VWB2 (Amm2)

VWB2 was built from VB (Cmcm) by making a 1 + 1 superlattice of V and Ti (001) planes, then replacing Ti by W.

The geometry is from r2SCAN (VASP, 520 eV cutoff) under symmetry constraints. Single-point runs followed with the hybrid HSE06 (VASP), LDA+SOC (GPAW) and RPA@r2SCAN (VASP).

Computing times, on virtual CPUs of a shared Intel Xeon server
Method | k-points | One run
r2SCAN (VASP) | 13×13×13 | not given
r2SCAN (GPAW) | 13×13×13 | 7.3 min on 2 CPUs
LDA+SOC (GPAW) | 13×13×13 | 6.7 min on 2 CPUs
r2SCAN+rVV10 (VASP) | 13×13×13 | not given
TM (VASP) | 13×13×13 | not given
HSE06 (VASP) | 10×10×10 | not given
RPA@r2SCAN (VASP) | n/a | not given
PBEsol+DMFT (w2dynamics) | 16×16×16 | not given
One run is the wall time to compute the 4-atom cell from scratch, at fixed geometry with those k-points, plus any analysis of its bands, orbitals and charges, which differs between methods. HSE06 (VASP) takes its exact exchange from every second k-point along each axis. The RPA's time for a cell covers about twenty starts of its program, on the primitive cell and several k-meshes, which count as one run. DMFT's k-points and times are for primitive cells, which can have fewer atoms, and one run covers its bands and all the iterations of its loop.

The RPA's numerical error is about 5 meV per atom in a crystal with a clear gap and 15 in one without, or at times three times that, so it doesn't resolve smaller differences. The Fermi velocity is from interpolated bands, which at times puts it 10 to 20% too low. HSE06 tends to make a metal's bands too wide and its moments too large, so a GGA is often nearer to measurement. The density of states is a broadened average over interpolated bands, and can be 20% or more from the value at the Fermi level itself.

The crystal is orthorhombic (Amm2). Its primitive cell in JSON:
{"lattice_angstrom": [[0.0, 0.0, -3.0286], [1.1, -2.9081, 0.0], [-4.3988, -0.0017, 0.0]], "species": ["B", "B", "W", "V"], "fractional": [[0.75, 0.4353, 0.8705], [0.25, 0.5593, 0.1185], [0.75, 0.1488, 0.2975], [0.25, 0.8567, 0.7134]]}

Property | Method and value
Formation energy (eV/atom) | r2SCAN gives −0.692, RPA@r2SCAN gives −0.651
Volume per atom (Å³) | r2SCAN gives 9.69
Density of states at E_F (states/eV per atom) | r2SCAN gives 0.42, HSE06 gives 0.32, LDA+SOC gives 0.45
Mean Fermi velocity (10⁵ m/s) | r2SCAN gives 4.9, HSE06 gives 6.4, LDA+SOC gives 4.5

It has no band gap in r2SCAN, and the states at the Fermi level are mainly V d and W d. It has none in HSE06 either. Dynamical mean-field theory (PBEsol+DMFT in w2dynamics; U = 4.9 eV and J = 0.64 eV on V d) describes the paramagnet at 600 K. Such results depend on U and J. The paramagnet is a Fermi liquid. It has a mass enhancement of 1.1 and no large unscreened d moment.

At 0 K, the machine-learned potential PET-OMat-S finds no imaginary vibration in a supercell of 32 atoms.